Relaxed structures from a DFT study of Au on Ga's site in GaN (P63mc)

They can include metastable forms and reference structures, such as a clean host or a free molecule. Learned potentials proposed many of the starting structures, and made any amorphous part.

A periodic cell (AuGa35N36), relaxed in r2SCAN:
72
Lattice="9.5516 0 0 4.7758 8.2719 0 0 0 10.3689" pbc="T T T"
Ga 3.165 1.833 0.011
Ga 7.941 4.616 0.008
Ga 11.13 4.579 0.009
Ga 6.378 7.321 0.009
Au 9.324 1.699 0.224
N 6.416 1.845 1.926
N 4.79 4.6 1.948
N 9.57 7.36 1.945
N 12.768 7.386 1.926
N 3.23 1.845 1.956
N 7.979 4.608 1.961
N 11.176 4.628 1.956
N 6.391 7.358 1.962
N 9.703 1.923 2.222
Ga 4.818 0.924 2.576
Ga 8.004 0.941 2.612
Ga 3.198 3.682 2.596
Ga 6.387 3.688 2.581
Ga 4.798 6.44 2.582
Ga 7.979 6.442 2.597
Ga 11.172 6.463 2.577
Ga 1.693 0.9 2.657
Ga 9.589 3.77 2.655
N 4.794 0.924 4.526
N 3.193 3.68 4.548
N 6.379 3.692 4.529
N 4.796 6.433 4.529
N 7.977 6.442 4.546
N 11.158 6.444 4.528
N 1.636 0.908 4.592
N 7.983 0.93 4.554
N 9.566 3.717 4.592
Ga 3.212 1.845 5.201
Ga 6.37 1.858 5.151
Ga 9.591 1.86 5.167
Ga 4.784 4.599 5.181
Ga 7.963 4.61 5.196
Ga 11.164 4.614 5.202
Ga 6.383 7.346 5.196
Ga 12.755 7.343 5.151
Ga 9.567 7.361 5.179
N 3.174 1.832 7.147
N 6.335 1.85 7.087
N 9.545 1.832 7.119
N 4.764 4.585 7.132
N 7.942 4.594 7.135
N 11.136 4.586 7.148
N 6.36 7.334 7.136
N 9.549 7.348 7.131
N 12.731 7.314 7.087
Ga 7.93 0.899 7.632
Ga 1.571 0.905 7.776
Ga 4.767 0.915 7.767
Ga 3.174 3.668 7.784
Ga 6.358 3.674 7.766
Ga 9.531 3.662 7.779
Ga 4.771 6.422 7.766
Ga 7.956 6.428 7.779
Ga 11.138 6.424 7.767
N 7.811 0.83 9.515
N 1.67 0.821 9.708
N 4.765 0.916 9.722
N 3.17 3.666 9.736
N 6.356 3.685 9.721
N 9.508 3.791 9.707
N 4.78 6.416 9.721
N 7.969 6.437 9.725
N 11.137 6.423 9.72
Ga 6.354 1.851 10.328
Ga 12.74 7.33 10.328
Ga 4.761 4.585 10.366
Ga 9.552 7.35 10.362

A periodic cell (AuGa35N36, atomic moments summing to 1.6 μB), relaxed in r2SCAN:
72
Lattice="9.5516 0 0 4.7758 8.2719 0 0 0 10.3689" pbc="T T T"
Ga 6.378 1.854 0.011
Ga 7.954 4.601 0.014
Ga 11.168 4.604 0.013
Ga 12.748 7.334 0.007
Au 9.71 1.757 0.124
N 3.166 1.841 1.937
N 4.768 4.601 1.948
N 6.357 7.374 1.938
N 9.547 7.359 1.946
N 6.351 1.848 1.957
N 7.943 4.618 1.96
N 11.135 4.608 1.959
N 12.73 7.37 1.956
N 9.488 1.903 2.228
Ga 1.582 0.932 2.614
Ga 4.76 0.923 2.581
Ga 7.907 0.92 2.647
Ga 3.174 3.682 2.584
Ga 6.361 3.686 2.597
Ga 4.77 6.442 2.583
Ga 11.139 6.446 2.592
Ga 7.95 6.455 2.585
Ga 9.532 3.749 2.655
N 4.781 0.921 4.53
N 3.186 3.687 4.533
N 6.37 3.683 4.546
N 4.774 6.434 4.53
N 7.966 6.441 4.533
N 11.147 6.441 4.543
N 1.601 0.921 4.563
N 7.945 0.915 4.59
N 9.554 3.714 4.594
Ga 6.359 1.847 5.192
Ga 3.2 1.85 5.162
Ga 9.55 1.854 5.164
Ga 4.778 4.6 5.182
Ga 7.953 4.612 5.197
Ga 11.156 4.61 5.195
Ga 6.369 7.343 5.161
Ga 12.739 7.346 5.189
Ga 9.555 7.359 5.181
N 3.212 1.844 7.1
N 6.37 1.84 7.135
N 9.565 1.826 7.123
N 4.779 4.588 7.134
N 7.959 4.588 7.141
N 11.156 4.592 7.141
N 6.372 7.312 7.096
N 9.557 7.348 7.134
N 12.742 7.335 7.133
Ga 1.627 0.889 7.678
Ga 7.969 0.911 7.737
Ga 4.784 0.916 7.77
Ga 3.19 3.667 7.77
Ga 6.37 3.673 7.779
Ga 9.558 3.662 7.753
Ga 4.783 6.424 7.768
Ga 7.965 6.425 7.773
Ga 11.148 6.428 7.777
N 1.799 0.782 9.561
N 4.809 0.916 9.723
N 7.862 0.852 9.665
N 3.192 3.672 9.725
N 6.373 3.679 9.732
N 9.555 3.806 9.691
N 4.786 6.426 9.724
N 7.988 6.416 9.72
N 11.154 6.433 9.728
Ga 3.212 1.833 10.348
Ga 6.394 7.319 10.348
Ga 4.78 4.592 10.367
Ga 9.56 7.352 10.363

A periodic cell (AuGa35N36, charge +2), relaxed in r2SCAN:
72
Lattice="9.5516 0 0 4.7758 8.2719 0 0 0 10.3689" pbc="T T T"
Ga 3.186 1.85 0.013
Au 9.541 1.84 0.011
Ga 6.352 1.858 0.014
Ga 4.766 4.569 0.01
Ga 7.902 4.65 0.047
Ga 11.181 4.636 0.046
Ga 6.362 7.285 0.012
Ga 12.744 7.284 0.017
Ga 9.542 7.355 0.012
N 3.168 1.851 1.951
N 6.364 1.852 1.951
N 4.764 4.597 1.955
N 7.931 4.636 1.977
N 11.145 4.632 1.974
N 6.348 7.375 1.952
N 9.542 7.369 1.955
N 12.737 7.378 1.952
N 9.539 1.955 2.083
Ga 1.611 0.919 2.613
Ga 4.766 0.929 2.596
Ga 7.916 0.921 2.623
Ga 3.175 3.69 2.613
Ga 6.354 3.692 2.613
Ga 4.767 6.432 2.598
Ga 7.947 6.47 2.613
Ga 11.136 6.468 2.611
Ga 9.535 3.799 2.654
N 4.769 0.929 4.543
N 4.77 6.431 4.538
N 1.576 0.931 4.553
N 7.96 0.931 4.561
N 3.174 3.685 4.557
N 6.363 3.685 4.559
N 9.543 3.707 4.585
N 7.956 6.449 4.553
N 11.137 6.448 4.554
Ga 3.185 1.851 5.178
Ga 6.353 1.852 5.182
Ga 9.546 1.865 5.189
Ga 4.769 4.598 5.191
Ga 7.942 4.617 5.199
Ga 11.147 4.614 5.199
Ga 6.355 7.345 5.169
Ga 12.737 7.344 5.171
Ga 9.546 7.365 5.19
N 3.173 1.831 7.133
N 6.354 1.833 7.139
N 4.761 4.576 7.142
N 6.35 7.319 7.113
N 9.54 7.349 7.141
N 12.729 7.321 7.118
N 9.542 1.832 7.156
N 7.945 4.59 7.157
N 11.129 4.589 7.157
Ga 1.595 0.877 7.701
Ga 7.94 0.883 7.691
Ga 4.764 0.91 7.761
Ga 3.17 3.667 7.777
Ga 6.354 3.671 7.778
Ga 9.536 3.68 7.765
Ga 4.766 6.41 7.766
Ga 7.951 6.433 7.768
Ga 11.128 6.431 7.765
N 1.673 0.797 9.652
N 7.88 0.816 9.653
N 4.771 0.918 9.722
N 3.162 3.667 9.734
N 6.371 3.671 9.734
N 4.772 6.404 9.726
N 7.965 6.444 9.72
N 11.131 6.445 9.722
N 9.526 3.833 9.768

A periodic cell (AuGa35N36, charge +2, atomic moments summing to 1.6 μB), relaxed in r2SCAN:
72
Lattice="9.5516 0 0 4.7758 8.2719 0 0 0 10.3689" pbc="T T T"
Au 9.523 1.821 0.006
Ga 3.23 1.87 0.025
Ga 6.333 1.875 0.019
Ga 4.781 4.598 0.004
Ga 7.927 4.634 0.019
Ga 11.192 4.617 0.022
Ga 6.384 7.301 0.02
Ga 12.748 7.302 0.019
Ga 9.556 7.353 0.007
N 4.78 4.593 1.949
N 9.558 7.352 1.948
N 3.196 1.837 1.955
N 6.381 1.84 1.951
N 7.964 4.597 1.954
N 11.153 4.599 1.954
N 6.376 7.347 1.954
N 12.746 7.357 1.952
N 9.582 1.848 2.113
Ga 1.652 0.884 2.635
Ga 4.787 0.911 2.599
Ga 7.925 0.894 2.637
Ga 3.193 3.677 2.605
Ga 6.369 3.682 2.602
Ga 9.557 3.736 2.635
Ga 4.784 6.425 2.601
Ga 7.971 6.435 2.603
Ga 11.145 6.439 2.598
N 4.784 0.92 4.542
N 3.192 3.68 4.547
N 6.373 3.682 4.544
N 4.785 6.433 4.543
N 7.968 6.438 4.545
N 11.151 6.439 4.541
N 1.607 0.917 4.567
N 7.966 0.92 4.568
N 9.559 3.688 4.568
Ga 3.203 1.848 5.18
Ga 9.565 1.844 5.176
Ga 6.363 1.851 5.176
Ga 4.782 4.598 5.186
Ga 7.956 4.605 5.182
Ga 11.162 4.605 5.182
Ga 6.374 7.343 5.182
Ga 12.745 7.339 5.175
Ga 9.559 7.356 5.182
N 3.19 1.84 7.133
N 6.357 1.844 7.127
N 9.552 1.835 7.142
N 4.775 4.591 7.138
N 7.95 4.598 7.133
N 11.152 4.596 7.134
N 6.367 7.341 7.133
N 12.738 7.337 7.125
N 9.553 7.351 7.134
Ga 1.605 0.906 7.712
Ga 7.941 0.906 7.687
Ga 9.549 3.689 7.71
Ga 4.776 0.913 7.756
Ga 3.187 3.675 7.768
Ga 6.364 3.678 7.767
Ga 4.777 6.425 7.765
Ga 7.964 6.433 7.763
Ga 11.14 6.432 7.757
N 1.707 0.847 9.682
N 4.781 0.914 9.717
N 7.843 0.852 9.65
N 3.19 3.679 9.725
N 6.374 3.683 9.725
N 9.547 3.814 9.672
N 4.785 6.435 9.724
N 7.976 6.442 9.716
N 11.143 6.439 9.717

A periodic cell (AuGa35N36, charge -2), relaxed in r2SCAN:
72
Lattice="9.5516 0 0 4.7758 8.2719 0 0 0 10.3689" pbc="T T T"
Au 9.853 1.727 0.295
N 6.363 1.835 1.944
N 4.777 4.594 1.943
N 7.959 4.6 1.944
N 6.379 7.342 1.949
N 9.559 7.348 1.94
N 12.735 7.354 1.948
N 3.201 1.83 1.95
N 11.142 4.597 1.952
N 9.495 1.867 2.406
Ga 1.584 0.923 2.576
Ga 4.78 0.914 2.57
Ga 7.917 0.903 2.635
Ga 3.179 3.67 2.569
Ga 6.376 3.67 2.572
Ga 9.543 3.719 2.636
Ga 4.778 6.44 2.569
Ga 7.965 6.432 2.569
Ga 11.152 6.43 2.572
N 4.791 0.912 4.525
N 3.195 3.684 4.524
N 6.375 3.677 4.529
N 4.78 6.431 4.523
N 7.977 6.432 4.524
N 11.152 6.436 4.53
N 1.633 0.904 4.563
N 7.93 0.897 4.594
N 9.563 3.726 4.596
Ga 9.559 1.841 5.118
Ga 3.208 1.841 5.159
Ga 6.364 1.84 5.193
Ga 4.785 4.597 5.174
Ga 7.96 4.606 5.193
Ga 11.163 4.608 5.193
Ga 6.382 7.343 5.157
Ga 12.74 7.342 5.193
Ga 9.562 7.352 5.183
N 3.219 1.85 7.09
N 6.362 1.844 7.123
N 9.559 1.834 7.084
N 4.785 4.59 7.124
N 7.95 4.596 7.122
N 11.17 4.598 7.125
N 6.375 7.314 7.087
N 9.561 7.348 7.135
N 12.746 7.329 7.124
Ga 1.608 0.907 7.686
Ga 4.783 0.921 7.795
Ga 7.973 0.917 7.772
Ga 3.193 3.668 7.772
Ga 6.376 3.67 7.781
Ga 9.559 3.667 7.769
Ga 4.787 6.43 7.771
Ga 7.962 6.427 7.792
Ga 11.157 6.426 7.802
N 1.857 0.762 9.525
N 7.844 0.847 9.641
N 9.556 3.844 9.634
N 4.8 0.925 9.736
N 3.203 3.678 9.72
N 6.372 3.678 9.728
N 4.786 6.425 9.719
N 7.974 6.421 9.729
N 11.167 6.426 9.74
Ga 3.184 1.828 10.347
Ga 6.412 1.823 10.344
Ga 7.992 4.577 10.344
Ga 11.13 4.572 10.349
Ga 9.566 7.349 10.342
Ga 6.379 7.361 10.346
Ga 12.752 7.388 10.345
Ga 4.785 4.595 10.355

A periodic cell (AuGa35N36, charge -1, atomic moments summing to 0.8 μB), relaxed in r2SCAN:
72
Lattice="9.5516 0 0 4.7758 8.2719 0 0 0 10.3689" pbc="T T T"
Ga 3.162 1.832 -0.001
Ga 6.373 7.355 0
Au 9.335 1.695 0.249
N 6.39 1.836 1.941
N 9.56 7.354 1.948
N 12.747 7.365 1.943
N 3.209 1.839 1.956
N 4.785 4.597 1.95
N 7.973 4.601 1.961
N 11.161 4.612 1.955
N 6.382 7.356 1.962
N 9.646 1.888 2.314
Ga 4.797 0.92 2.577
Ga 7.989 0.931 2.609
Ga 3.188 3.676 2.587
Ga 6.383 3.679 2.579
Ga 4.787 6.44 2.58
Ga 7.969 6.435 2.589
Ga 11.157 6.445 2.578
Ga 1.66 0.902 2.655
Ga 9.575 3.738 2.651
N 4.787 0.919 4.53
N 3.193 3.68 4.542
N 6.375 3.687 4.53
N 4.79 6.433 4.531
N 7.972 6.439 4.542
N 11.15 6.441 4.531
N 1.637 0.904 4.601
N 7.961 0.918 4.569
N 9.562 3.721 4.598
Ga 3.209 1.844 5.202
Ga 6.366 1.849 5.162
Ga 9.577 1.852 5.152
Ga 4.783 4.598 5.183
Ga 7.96 4.608 5.197
Ga 11.162 4.612 5.201
Ga 6.381 7.344 5.199
Ga 12.745 7.344 5.162
Ga 9.561 7.357 5.186
N 3.187 1.841 7.139
N 9.548 1.835 7.108
N 6.337 1.851 7.095
N 4.77 4.589 7.134
N 7.941 4.598 7.132
N 11.151 4.593 7.138
N 6.363 7.332 7.134
N 9.55 7.349 7.139
N 12.734 7.316 7.095
Ga 7.94 0.906 7.663
Ga 1.58 0.913 7.772
Ga 4.771 0.92 7.785
Ga 3.179 3.672 7.788
Ga 6.364 3.673 7.775
Ga 9.542 3.669 7.778
Ga 4.772 6.428 7.775
Ga 7.955 6.428 7.797
Ga 11.144 6.425 7.786
N 7.768 0.805 9.53
N 1.709 0.831 9.669
N 4.766 0.921 9.733
N 3.183 3.675 9.738
N 6.362 3.682 9.727
N 9.535 3.823 9.669
N 4.779 6.424 9.726
N 7.961 6.436 9.737
N 11.143 6.424 9.733
Ga 6.367 1.84 10.342
Ga 12.738 7.349 10.344
Ga 4.773 4.593 10.365
Ga 7.969 4.598 10.365
Ga 11.124 4.58 10.365
Ga 9.552 7.35 10.358

A periodic cell (AuGa35N36, charge +1, atomic moments summing to 2.4 μB), relaxed in r2SCAN:
72
Lattice="9.5516 0 0 4.7758 8.2719 0 0 0 10.3689" pbc="T T T"
Au 9.538 1.834 0.013
Ga 3.228 1.867 0.017
Ga 6.333 1.863 0.015
Ga 4.787 4.601 0
Ga 7.937 4.625 0.011
Ga 11.19 4.617 0.015
Ga 6.384 7.315 0.013
Ga 12.739 7.308 0.015
Ga 9.556 7.354 0.001
N 4.782 4.595 1.948
N 9.557 7.351 1.948
N 3.19 1.838 1.955
N 6.371 1.838 1.954
N 7.965 4.595 1.953
N 11.15 4.593 1.954
N 6.374 7.35 1.954
N 12.74 7.348 1.954
N 9.557 1.834 2.14
Ga 1.639 0.893 2.63
Ga 4.78 0.913 2.595
Ga 7.922 0.892 2.632
Ga 3.193 3.678 2.598
Ga 6.37 3.678 2.597
Ga 9.556 3.722 2.631
Ga 4.782 6.429 2.597
Ga 7.969 6.434 2.595
Ga 11.143 6.434 2.595
N 4.782 0.92 4.54
N 3.194 3.681 4.542
N 6.373 3.68 4.542
N 4.784 6.434 4.543
N 7.968 6.437 4.542
N 11.149 6.437 4.54
N 1.605 0.918 4.569
N 7.961 0.918 4.57
N 9.559 3.686 4.571
Ga 3.201 1.848 5.18
Ga 6.364 1.847 5.18
Ga 9.559 1.84 5.182
Ga 4.783 4.598 5.185
Ga 7.956 4.604 5.182
Ga 11.162 4.604 5.181
Ga 6.375 7.344 5.182
Ga 12.742 7.342 5.18
Ga 9.558 7.356 5.182
N 3.194 1.844 7.128
N 6.359 1.845 7.128
N 9.552 1.835 7.147
N 4.78 4.595 7.136
N 7.953 4.599 7.13
N 11.157 4.597 7.128
N 6.37 7.342 7.131
N 12.74 7.338 7.126
N 9.555 7.351 7.134
Ga 1.609 0.911 7.718
Ga 7.943 0.906 7.71
Ga 9.555 3.691 7.716
Ga 4.777 0.916 7.763
Ga 3.191 3.678 7.768
Ga 6.369 3.677 7.769
Ga 4.779 6.429 7.769
Ga 7.965 6.434 7.769
Ga 11.144 6.432 7.764
N 1.741 0.848 9.67
N 7.811 0.833 9.661
N 4.779 0.916 9.719
N 3.198 3.683 9.725
N 6.377 3.68 9.726
N 9.565 3.843 9.663
N 4.785 6.438 9.727
N 7.973 6.44 9.72
N 11.144 6.436 9.72

A periodic cell (AuGa35N36, charge -1, atomic moments summing to 0.8 μB), relaxed in r2SCAN:
72
Lattice="9.5516 0 0 4.7758 8.2719 0 0 0 10.3689" pbc="T T T"
Au 9.629 1.748 0.185
N 3.185 1.823 1.93
N 6.378 1.825 1.938
N 4.781 4.582 1.935
N 7.966 4.592 1.941
N 11.144 4.588 1.936
N 6.377 7.343 1.94
N 9.561 7.343 1.931
N 12.741 7.345 1.942
N 9.54 1.843 2.334
Ga 1.609 0.896 2.62
Ga 4.782 0.91 2.564
Ga 7.94 0.893 2.637
Ga 3.181 3.665 2.566
Ga 6.38 3.667 2.572
Ga 9.552 3.704 2.631
Ga 4.783 6.426 2.57
Ga 7.968 6.427 2.569
Ga 11.151 6.422 2.568
N 4.792 0.91 4.517
N 3.198 3.671 4.518
N 6.38 3.668 4.524
N 4.787 6.422 4.521
N 7.978 6.427 4.519
N 11.156 6.429 4.522
N 1.633 0.896 4.576
N 7.946 0.895 4.588
N 9.565 3.708 4.585
Ga 9.566 1.838 5.134
Ga 3.212 1.836 5.165
Ga 6.369 1.835 5.179
Ga 4.788 4.586 5.166
Ga 7.963 4.599 5.181
Ga 11.167 4.599 5.179
Ga 6.384 7.329 5.165
Ga 9.565 7.346 5.168
Ga 12.745 7.331 5.178
N 3.219 1.835 7.101
N 6.372 1.833 7.118
N 9.572 1.831 7.096
N 4.788 4.578 7.118
N 7.954 4.589 7.112
N 11.175 4.59 7.113
N 6.379 7.312 7.097
N 9.566 7.338 7.122
N 12.754 7.322 7.116
Ga 1.616 0.896 7.7
Ga 7.984 0.907 7.714
Ga 9.563 3.674 7.749
Ga 4.791 0.907 7.768
Ga 3.196 3.661 7.764
Ga 6.381 3.665 7.767
Ga 4.793 6.416 7.763
Ga 7.97 6.417 7.775
Ga 11.161 6.418 7.774
N 1.781 0.786 9.577
N 7.862 0.83 9.622
N 9.555 3.861 9.623
N 4.811 0.913 9.717
N 3.198 3.666 9.715
N 6.382 3.671 9.719
N 4.796 6.413 9.714
N 7.977 6.429 9.717
N 11.174 6.437 9.719
Ga 3.195 1.82 10.336
Ga 7.989 4.591 10.346
Ga 11.14 4.588 10.34
Ga 6.388 7.339 10.347
Ga 9.57 7.34 10.34
Ga 6.402 1.838 10.352
Ga 4.787 4.58 10.35
Ga 12.767 7.343 10.356

A periodic cell (AuGa35N36, charge -2), relaxed in r2SCAN:
72
Lattice="9.5516 0 0 4.7758 8.2719 0 0 0 10.3689" pbc="T T T"
Au 9.742 1.918 0.253
N 3.184 1.828 1.944
N 6.359 1.833 1.939
N 4.769 4.592 1.937
N 7.953 4.598 1.938
N 11.135 4.6 1.945
N 6.366 7.346 1.939
N 9.548 7.35 1.933
N 12.726 7.349 1.939
N 9.52 1.826 2.404
Ga 1.595 0.906 2.602
Ga 4.772 0.916 2.565
Ga 7.919 0.897 2.623
Ga 3.17 3.668 2.564
Ga 6.368 3.668 2.565
Ga 9.541 3.691 2.608
Ga 4.768 6.439 2.565
Ga 7.957 6.432 2.563
Ga 11.14 6.431 2.566
N 4.779 0.914 4.523
N 3.186 3.679 4.518
N 6.363 3.676 4.521
N 4.772 6.431 4.52
N 7.964 6.436 4.518
N 11.141 6.439 4.523
N 1.629 0.899 4.575
N 7.92 0.897 4.585
N 9.552 3.721 4.578
Ga 9.55 1.839 5.113
Ga 3.198 1.841 5.17
Ga 6.356 1.84 5.187
Ga 4.775 4.596 5.168
Ga 7.949 4.606 5.172
Ga 11.152 4.607 5.174
Ga 6.371 7.34 5.168
Ga 12.73 7.343 5.186
Ga 9.552 7.353 5.177
N 3.201 1.849 7.1
N 6.347 1.845 7.117
N 9.547 1.835 7.079
N 4.77 4.591 7.118
N 7.93 4.602 7.101
N 11.161 4.603 7.105
N 6.359 7.319 7.096
N 9.547 7.349 7.13
N 12.733 7.33 7.117
Ga 1.591 0.91 7.715
Ga 9.544 3.677 7.726
Ga 4.769 0.922 7.794
Ga 7.959 0.918 7.764
Ga 3.177 3.672 7.766
Ga 6.363 3.673 7.77
Ga 4.771 6.43 7.769
Ga 7.949 6.427 7.788
Ga 11.143 6.427 7.794
N 1.808 0.779 9.563
N 7.829 0.844 9.632
N 9.539 3.916 9.578
N 4.782 0.93 9.733
N 3.192 3.681 9.714
N 6.36 3.679 9.718
N 4.774 6.427 9.717
N 7.956 6.43 9.725
N 11.155 6.433 9.733
Ga 3.159 1.83 10.342
Ga 6.398 1.824 10.337
Ga 4.774 4.596 10.348
Ga 7.972 4.586 10.338
Ga 11.123 4.578 10.343
Ga 6.365 7.367 10.338
Ga 9.552 7.354 10.334
Ga 12.739 7.388 10.337

A periodic cell (AuGa35N36, charge -2), relaxed in r2SCAN:
72
Lattice="9.5516 0 0 4.7758 8.2719 0 0 0 10.3689" pbc="T T T"
Ga 3.184 1.84 0.001
Ga 6.409 1.833 -0.001
Ga 4.781 4.603 0.003
Ga 7.994 4.58 0.002
Ga 11.125 4.586 0.001
Ga 6.375 7.364 0.001
Au 9.932 1.646 0.289
N 3.205 1.841 1.974
N 6.353 1.846 1.966
N 4.773 4.603 1.96
N 7.951 4.613 1.97
N 11.138 4.604 1.972
N 6.378 7.344 1.977
N 9.557 7.356 1.96
N 12.731 7.364 1.969
N 9.466 1.894 2.348
Ga 1.57 0.941 2.578
Ga 4.777 0.921 2.591
Ga 3.178 3.68 2.586
Ga 6.37 3.68 2.592
Ga 4.773 6.447 2.586
Ga 7.964 6.442 2.591
Ga 11.148 6.438 2.59
Ga 7.908 0.917 2.65
Ga 9.535 3.732 2.653
N 4.788 0.919 4.545
N 3.191 3.694 4.54
N 4.775 6.437 4.54
N 7.975 6.44 4.544
N 1.615 0.919 4.569
N 7.933 0.91 4.606
N 6.372 3.686 4.551
N 9.556 3.724 4.608
N 11.147 6.444 4.55
Ga 6.361 1.849 5.211
Ga 3.203 1.85 5.165
Ga 9.551 1.851 5.158
Ga 4.781 4.604 5.194
Ga 7.957 4.615 5.213
Ga 11.157 4.614 5.208
Ga 6.376 7.349 5.164
Ga 9.559 7.361 5.203
Ga 12.737 7.352 5.207
N 9.55 1.843 7.112
N 3.214 1.861 7.095
N 6.356 1.852 7.143
N 4.778 4.597 7.143
N 7.946 4.601 7.144
N 11.16 4.604 7.142
N 6.368 7.318 7.093
N 12.74 7.34 7.141
N 9.552 7.356 7.155
Ga 1.606 0.912 7.681
Ga 4.773 0.93 7.813
Ga 7.962 0.925 7.801
Ga 3.185 3.675 7.79
Ga 6.371 3.678 7.806
Ga 9.553 3.675 7.806
Ga 4.782 6.438 7.789
Ga 7.953 6.434 7.813
Ga 11.15 6.434 7.817
N 1.899 0.744 9.504
N 7.853 0.864 9.673
N 3.197 3.688 9.739
N 9.556 3.832 9.675
N 4.781 6.433 9.737
N 4.803 0.935 9.755
N 6.369 3.687 9.752
N 7.97 6.419 9.752
N 11.161 6.438 9.755
Ga 9.558 7.359 10.361
Ga 12.747 7.396 10.367

A periodic cell (AuGa69N70, atomic moments summing to 1.6 μB), relaxed in r2SCAN:
140
Lattice="9.5516 5.5146 -5.1844 3.1839 11.0292 5.1844 11.1435 -2.7573 5.1844" pbc="T T T"
N 7.959 4.6 -3.221
N 11.144 4.608 -3.239
N 9.487 7.396 -2.96
Ga 6.37 3.672 -2.585
Ga 9.556 3.685 -2.589
Ga 11.14 6.438 -2.561
Ga 7.908 6.423 -2.532
N 6.375 3.67 -0.632
N 9.555 3.675 -0.636
N 12.733 3.677 -0.645
N 15.913 3.678 -0.638
N 7.94 6.418 -0.586
N 11.15 6.428 -0.611
N 14.326 6.433 -0.636
N 9.552 9.22 -0.582
N 12.733 9.188 -0.632
N 11.152 11.951 -0.63
Ga 3.224 1.828 -0.013
Ga 6.392 1.834 0.01
Ga 9.563 1.836 -0.002
Ga 12.744 1.841 -0.009
Ga 4.785 4.59 0.006
Ga 7.963 4.583 0.022
Ga 11.144 4.59 0.009
Ga 14.321 4.594 0
Ga 17.499 4.604 0.016
Ga 6.359 7.351 0.023
Ga 9.546 7.358 -0.001
Ga 12.736 7.353 0.01
Ga 15.917 7.353 0.003
Ga 7.95 10.122 0.021
Ga 11.152 10.119 0.023
Ga 14.327 10.105 0.003
Ga 12.745 12.867 0.004
N 3.177 1.834 1.948
N 9.557 1.832 1.95
N 12.745 1.838 1.943
N 4.781 -0.919 1.952
N 6.372 1.835 1.963
N 15.925 1.84 1.956
N 1.589 4.597 1.97
N 4.776 4.588 1.959
N 7.965 4.584 1.97
N 11.145 4.59 1.96
N 14.322 4.593 1.951
N 17.496 4.597 1.963
N 6.369 7.344 1.97
N 9.555 7.352 1.956
N 12.738 7.353 1.959
N 15.919 7.352 1.955
N 19.095 7.367 1.965
N 7.957 10.113 1.968
N 11.152 10.115 1.97
N 14.329 10.111 1.955
N 17.511 10.118 1.953
N 9.562 12.867 1.955
N 12.742 12.874 1.956
N 15.922 12.871 1.952
Ga 4.775 0.917 2.594
Ga 7.967 0.916 2.597
Ga 11.155 0.909 2.57
Ga 14.332 0.917 2.586
Ga 3.181 3.671 2.599
Ga 6.37 3.672 2.601
Ga 9.558 3.666 2.602
Ga 12.736 3.672 2.596
Ga 15.908 3.675 2.599
Ga 4.778 6.427 2.601
Ga 7.968 6.428 2.594
Ga 11.144 6.431 2.592
Ga 14.327 6.43 2.589
Ga 17.512 6.434 2.599
Ga 6.37 9.184 2.597
Ga 9.555 9.191 2.593
Ga 12.74 9.19 2.597
Ga 15.922 9.193 2.589
Ga 19.103 9.204 2.592
Ga 7.968 11.952 2.596
Ga 11.153 11.954 2.599
Ga 14.332 11.951 2.591
Ga 17.517 11.958 2.586
Ga 15.921 14.712 2.586
Ga 20.68 6.488 2.658
N 4.989 11.822 4.385
N 9.44 -1.904 4.493
N 14.337 0.913 4.544
N 11.145 1.049 4.504
N 7.973 6.425 4.548
N 11.15 6.427 4.544
N 14.33 6.425 4.536
N 17.521 6.425 4.548
N 3.193 9.186 4.542
N 6.396 9.157 4.547
N 9.564 9.184 4.545
N 12.743 9.185 4.547
N 15.928 9.188 4.54
N 19.11 9.192 4.541
N 8.005 11.942 4.547
N 11.162 11.947 4.548
N 14.338 11.947 4.542
N 20.696 11.94 4.548
N 17.519 11.957 4.535
N 7.96 0.919 4.552
N 6.369 3.674 4.553
N 9.552 3.678 4.553
N 12.745 3.679 4.55
N 15.919 3.671 4.552
N 4.781 6.426 4.552
Ga 9.539 1.843 5.205
Ga 12.761 1.845 5.205
Ga 7.961 4.596 5.186
Ga 11.148 4.593 5.188
Ga 14.333 4.596 5.191
Ga 6.381 7.335 5.184
Ga 9.562 7.35 5.185
Ga 12.742 7.344 5.176
Ga 15.922 7.341 5.162
Ga 4.804 10.079 5.169
Ga 7.972 10.103 5.181
Ga 11.15 10.108 5.179
Ga 14.332 10.108 5.17
Ga 17.524 10.12 5.161
Ga 20.698 10.105 5.189
Ga 22.294 12.845 5.198
Ga 19.107 12.87 5.186
Au 11.302 -1.009 5.312
N 11.149 4.597 7.141
N 14.331 4.59 7.142
N 12.743 7.344 7.126
N 15.924 7.32 7.1
N 9.56 7.356 7.138
N 11.149 10.112 7.131
N 14.344 10.102 7.125
N 17.542 10.124 7.1
Ga 12.748 9.187 7.747
Ga 15.962 9.167 7.689
Ga 12.74 3.68 7.787
Ga 11.151 6.436 7.778
Ga 14.334 6.431 7.771
Ga 9.559 9.194 7.777
